Relaxed structures: WReSe4

In WReSe4, every W atom was replaced by V or Mo. Each began in the structure of WReSe4, and the atoms and the lattice relaxed within its symmetry.

MoReSe4 (P-6m2), spin-polarized, unstable to distortion according to a learned potential, relaxed in PBE+D3(BJ) (VASP):
{"group": "P-6m2", "cell": {"a": 3.272, "c": 12.611}, "sites": [["Mo", "1a", 0, 0, 0], ["Re", "1d", "1/3", "2/3", 0.5], ["Se", "2g", 0, 0, 0.3673], ["Se", "2h", "1/3", "2/3", 0.1333]]}

VReSe4 (P-6m2), held on the lattice of WReSe4, spin-polarized, relaxed in PBE+D3(BJ) (VASP):
{"group": "P-6m2", "cell": {"a": 3.278, "c": 12.665}, "sites": [["Re", "1d", "1/3", "2/3", 0.5], ["Se", "2g", 0, 0, 0.3681], ["Se", "2h", "1/3", "2/3", 0.1261], ["V", "1a", 0, 0, 0]]}
